Relaxed structures: MgZnSe2

In MgZnSe2, every Mg atom was replaced by Sn or Pb. Each began in the structure of MgZnSe2, and the atoms and the lattice relaxed within its symmetry.

MgZnSe2 (I-42d), relaxed in PBEsol (Quantum ESPRESSO):
{"group": "I-42d", "cell": {"a": 5.806, "c": 11.502}, "sites": [["Mg", "4a", 0, 0, 0], ["Se", "8d", 0.2325, 0.75, 0.625], ["Zn", "4b", 0, 0, 0.5]]}

MgZnSe2 (I-42d), relaxed in optB86b-vdW (VASP):
{"group": "I-42d", "cell": {"a": 5.84, "c": 11.606}, "sites": [["Mg", "4a", 0, 0, 0], ["Se", "8d", 0.2356, 0.75, 0.625], ["Zn", "4b", 0, 0, 0.5]]}

MgZnSe2 (I-42d), relaxed in MS1 (VASP):
{"group": "I-42d", "cell": {"a": 5.835, "c": 11.645}, "sites": [["Mg", "4a", 0, 0, 0], ["Se", "8d", 0.2349, 0.75, 0.625], ["Zn", "4b", 0, 0, 0.5]]}

SnZnSe2 (I-42d), unstable to distortion according to a learned potential, relaxed in optB86b-vdW (VASP):
{"group": "I-42d", "cell": {"a": 7.045, "c": 8.165}, "sites": [["Se", "8d", 0.1989, 0.75, 0.625], ["Sn", "4a", 0, 0, 0], ["Zn", "4b", 0, 0, 0.5]]}

SnZnSe2 (I-42d), unstable to distortion according to a learned potential, relaxed in r2SCAN (VASP) (doubtful: it relaxed to a cell whose proportions differ from the given one's by over 8%):
{"group": "I-42d", "cell": {"a": 6.914, "c": 8.819}, "sites": [["Se", "8d", 0.1967, 0.75, 0.625], ["Sn", "4a", 0, 0, 0], ["Zn", "4b", 0, 0, 0.5]]}

PbZnSe2 (I-42d), unstable to distortion according to a learned potential, relaxed in optB86b-vdW (VASP):
{"group": "I-42d", "cell": {"a": 7.118, "c": 8.234}, "sites": [["Pb", "4a", 0, 0, 0], ["Se", "8d", 0.191, 0.75, 0.625], ["Zn", "4b", 0, 0, 0.5]]}
